Relaxed structures: V2MoTe6

A uniaxial stress strained V2MoTe6 along [010]. Positive strain is tensile. Indices refer to the conventional cell of the ordered crystal (C2/m). The atoms and the rest of the lattice relaxed, so that the only stress is the imposed one.

V2MoTe6 (C2/m), relaxed in LDA (SIESTA):
{"group": "C2/m", "cell": {"a": 16.871, "b": 3.511, "c": 7.828, "beta": 111.75}, "sites": [["Mo", "2a", 0, 0, 0], ["Te", "4i", 0.0099, 0.5, 0.7364], ["Te", "4i", 0.1715, 0, 0.0593], ["Te", "4i", 0.1781, 0, 0.5589], ["V", "4i", 0.1431, 0.5, 0.2764]]}

V2MoTe6 (C2/m), -0.75% uniaxial strain along [010], relaxed in r2SCAN+D3(BJ) (our DFT code):
{"group": "C2/m", "cell": {"a": 17.19, "b": 3.524, "c": 8.001, "beta": 112.23}, "sites": [["Mo", "2a", 0, 0, 0], ["Te", "4i", 0.0073, 0.5, 0.7412], ["Te", "4i", 0.1693, 0, 0.0635], ["Te", "4i", 0.1787, 0, 0.556], ["V", "4i", 0.1439, 0.5, 0.2789]]}

V2MoTe6 (C2/m), -0.75% uniaxial strain along [010], relaxed in rVV10 (our DFT code):
{"group": "C2/m", "cell": {"a": 17.469, "b": 3.58, "c": 8.102, "beta": 112.17}, "sites": [["Mo", "2a", 0, 0, 0], ["Te", "4i", 0.0075, 0.5, 0.7397], ["Te", "4i", 0.1696, 0, 0.0624], ["Te", "4i", 0.1785, 0, 0.5565], ["V", "4i", 0.1434, 0.5, 0.2777]]}

V2MoTe6 (C2/m), -0.75% uniaxial strain along [010], relaxed in HSE06+D3(BJ) (our DFT code):
{"group": "C2/m", "cell": {"a": 16.44, "b": 3.439, "c": 7.67, "beta": 111.16}, "sites": [["Mo", "2a", 0, 0, 0], ["Te", "4i", 0.0122, 0.5, 0.7346], ["Te", "4i", 0.1727, 0, 0.0599], ["Te", "4i", 0.1775, 0, 0.5618], ["V", "4i", 0.1419, 0.5, 0.2774]]}

V2MoTe6 (C2/m), -0.75% uniaxial strain along [010], relaxed in LDA (SIESTA):
{"group": "C2/m", "cell": {"a": 16.888, "b": 3.485, "c": 7.847, "beta": 111.75}, "sites": [["Mo", "2a", 0, 0, 0], ["Te", "4i", 0.0098, 0.5, 0.7361], ["Te", "4i", 0.1714, 0, 0.0589], ["Te", "4i", 0.1782, 0, 0.5592], ["V", "4i", 0.143, 0.5, 0.2765]]}

V2MoTe6 (C2/m), -1.5% uniaxial strain along [010], relaxed in r2SCAN+D3(BJ) (our DFT code):
{"group": "C2/m", "cell": {"a": 17.217, "b": 3.497, "c": 8.022, "beta": 112.28}, "sites": [["Mo", "2a", 0, 0, 0], ["Te", "4i", 0.0072, 0.5, 0.741], ["Te", "4i", 0.1692, 0, 0.0635], ["Te", "4i", 0.1786, 0, 0.5564], ["V", "4i", 0.1438, 0.5, 0.2792]]}

V2MoTe6 (C2/m), -1.5% uniaxial strain along [010], relaxed in rVV10 (our DFT code):
{"group": "C2/m", "cell": {"a": 17.496, "b": 3.553, "c": 8.124, "beta": 112.22}, "sites": [["Mo", "2a", 0, 0, 0], ["Te", "4i", 0.0074, 0.5, 0.7395], ["Te", "4i", 0.1695, 0, 0.0624], ["Te", "4i", 0.1784, 0, 0.5569], ["V", "4i", 0.1433, 0.5, 0.278]]}

V2MoTe6 (C2/m), -1.5% uniaxial strain along [010], relaxed in HSE06+D3(BJ) (our DFT code):
{"group": "C2/m", "cell": {"a": 16.456, "b": 3.413, "c": 7.684, "beta": 111.14}, "sites": [["Mo", "2a", 0, 0, 0], ["Te", "4i", 0.0122, 0.5, 0.7341], ["Te", "4i", 0.1726, 0, 0.0596], ["Te", "4i", 0.1776, 0, 0.5623], ["V", "4i", 0.1418, 0.5, 0.2776]]}

V2MoTe6 (C2/m), -1.5% uniaxial strain along [010], relaxed in LDA (SIESTA):
{"group": "C2/m", "cell": {"a": 16.909, "b": 3.459, "c": 7.867, "beta": 111.76}, "sites": [["Mo", "2a", 0, 0, 0], ["Te", "4i", 0.0098, 0.5, 0.7357], ["Te", "4i", 0.1712, 0, 0.0587], ["Te", "4i", 0.1782, 0, 0.5597], ["V", "4i", 0.1429, 0.5, 0.2768]]}

V2MoTe6 (C2/m), -2.25% uniaxial strain along [010], relaxed in r2SCAN+D3(BJ) (our DFT code):
{"group": "C2/m", "cell": {"a": 17.255, "b": 3.47, "c": 8.047, "beta": 112.36}, "sites": [["Mo", "2a", 0, 0, 0], ["Te", "4i", 0.0071, 0.5, 0.7407], ["Te", "4i", 0.169, 0, 0.0636], ["Te", "4i", 0.1786, 0, 0.5568], ["V", "4i", 0.1438, 0.5, 0.2796]]}

V2MoTe6 (C2/m), -2.25% uniaxial strain along [010], relaxed in rVV10 (our DFT code):
{"group": "C2/m", "cell": {"a": 17.51, "b": 3.526, "c": 8.153, "beta": 112.24}, "sites": [["Mo", "2a", 0, 0, 0], ["Te", "4i", 0.0076, 0.5, 0.7397], ["Te", "4i", 0.1695, 0, 0.0632], ["Te", "4i", 0.1782, 0, 0.5574], ["V", "4i", 0.1432, 0.5, 0.2786]]}

V2MoTe6 (C2/m), -2.25% uniaxial strain along [010], relaxed in HSE06+D3(BJ) (our DFT code):
{"group": "C2/m", "cell": {"a": 16.478, "b": 3.387, "c": 7.701, "beta": 111.14}, "sites": [["Mo", "2a", 0, 0, 0], ["Te", "4i", 0.0122, 0.5, 0.7337], ["Te", "4i", 0.1724, 0, 0.0591], ["Te", "4i", 0.1777, 0, 0.5629], ["V", "4i", 0.1418, 0.5, 0.2777]]}

V2MoTe6 (C2/m), -2.25% uniaxial strain along [010], relaxed in LDA (SIESTA):
{"group": "C2/m", "cell": {"a": 16.924, "b": 3.432, "c": 7.891, "beta": 111.76}, "sites": [["Mo", "2a", 0, 0, 0], ["Te", "4i", 0.0099, 0.5, 0.7354], ["Te", "4i", 0.1712, 0, 0.059], ["Te", "4i", 0.1781, 0, 0.5604], ["V", "4i", 0.1428, 0.5, 0.2773]]}

V2MoTe6 (C2/m), -2.25% uniaxial strain along [010], other dimensions held, relaxed in r2SCAN+D3(BJ) (our DFT code):
{"group": "C2/m", "cell": {"a": 17.165, "b": 3.47, "c": 7.986, "beta": 112.2}, "sites": [["Mo", "2a", 0, 0, 0], ["Te", "4i", 0.0076, 0.5, 0.7395], ["Te", "4i", 0.1694, 0, 0.0625], ["Te", "4i", 0.1785, 0, 0.5578], ["V", "4i", 0.1436, 0.5, 0.2792]]}

V2MoTe6 (C2/m), -2.25% uniaxial strain along [010], other dimensions held, relaxed in rVV10 (our DFT code):
{"group": "C2/m", "cell": {"a": 17.433, "b": 3.526, "c": 8.083, "beta": 112.1}, "sites": [["Mo", "2a", 0, 0, 0], ["Te", "4i", 0.0079, 0.5, 0.7379], ["Te", "4i", 0.1697, 0, 0.0614], ["Te", "4i", 0.1783, 0, 0.5588], ["V", "4i", 0.1431, 0.5, 0.2782]]}

V2MoTe6 (C2/m), -2.25% uniaxial strain along [010], other dimensions held, relaxed in HSE06+D3(BJ) (our DFT code):
{"group": "C2/m", "cell": {"a": 16.432, "b": 3.387, "c": 7.656, "beta": 111.23}, "sites": [["Mo", "2a", 0, 0, 0], ["Te", "4i", 0.0124, 0.5, 0.7327], ["Te", "4i", 0.1726, 0, 0.0583], ["Te", "4i", 0.1777, 0, 0.5638], ["V", "4i", 0.1417, 0.5, 0.2775]]}

V2MoTe6 (C2/m), -2.25% uniaxial strain along [010], other dimensions held, relaxed in LDA (SIESTA):
{"group": "C2/m", "cell": {"a": 16.878, "b": 3.432, "c": 7.828, "beta": 111.76}, "sites": [["Mo", "2a", 0, 0, 0], ["Te", "4i", 0.01, 0.5, 0.7337], ["Te", "4i", 0.1712, 0, 0.0575], ["Te", "4i", 0.1783, 0, 0.5618], ["V", "4i", 0.1427, 0.5, 0.277]]}
